Crystal record: Li5Ca2Eu2As5 (Cmcm)

The starting structure is that of Ca4Pd5P5 (Cmcm), with the Ca on one of its sites replaced by Eu, P replaced by As, and Pd replaced by Li.

Method
VASP relaxed the atoms and the lattice in PBE+U, with PBE PAW potentials (Li_sv, Ca_pv, As, Eu), a 520 eV cutoff, Gaussian smearing of 0.1 eV, U = 6 eV on Eu f and 6×3×6 k-points along the computed cell's own vectors. The spins are collinear and spin–orbit coupling is left out, so no moment has an orbital part. An atom's moment is the part within a sphere round it, so the atoms' moments needn't add up to the cell's. In a test, a search of spin orders like the one below ended with antiparallel spins for three in four known antiferromagnets, and with parallel ones for seven in eight ferromagnets.

Computing times, on virtual CPUs of a shared Intel Xeon server
Method | k-points | Work | Runs | Total CPU time
PBE+U (VASP) | 6×3×6 | 1 cell of 28 atoms, relaxed | 4 | 25 h
A total includes any relaxation, mostly from another method's geometry, and further runs for band edges, spin states, other properties or references, whose cells and meshes can differ.

The PBE+U formation energy is against the pure elements, each relaxed by the same method, and has no fitted corrections. In a test on known compounds, such values lay typically 0.05 eV per atom from measured enthalpies, and over 0.18 in one case of ten. It doesn't show whether the crystal is stable against other compounds.

Structure
The crystal is orthorhombic, Cmcm (No. 63), with a = 4.269 Å, b = 34.802 Å, c = 8.305 Å. These and the sites are of the conventional cell, and the computed one has 28 atoms.

Element | Site | Position | Spin moment in PBE+U (μB)
Li | 4c | 0, 0.7336, 1/4 | 0.00
Li | 4a | 0, 0, 0 | 0.00
Li | 4c | 0, 0.1243, 3/4 | 0.00
Li | 4c | 0, 0.1250, 1/4 | 0.00
Li | 4c | 0, 0.4991, 1/4 | 0.00
Ca | 8f | 0, 0.1944, 0.5030 | 0.01
As | 4c | 0, 0.2683, 1/4 | 0.00
As | 4c | 0, 0.0512, 1/4 | −0.07
As | 4c | 0, 0.0533, 3/4 | −0.07
As | 4c | 0, 0.3411, 1/4 | −0.01
As | 4c | 0, 0.6635, 1/4 | −0.02
Eu | 8f | 0, 0.5827, 0.0061 | 6.73

Results
Net spin moment of the 28-atom cell: PBE+U gives 28.11 μB
Formation energy: PBE+U gives −0.854 eV/atom
Volume: PBE+U gives 22.03 Å³ per atom

In PBE+U the state given has parallel spins, and no gap or one of under 0.1 eV. Its spins started with sizes of 7 μB on Eu. The crystal was first relaxed from a start with parallel spins, and two other patterns of signs were then tried at that geometry. The first state is the one given. The nearest other had antiparallel spins that cancel, and lay within 1 meV per atom of Eu of it, above or below. So small a difference leaves the true order open. The relaxation kept the symmetry of the atoms and their starting spins. Any distortions of under 0.02 Å were then averaged out.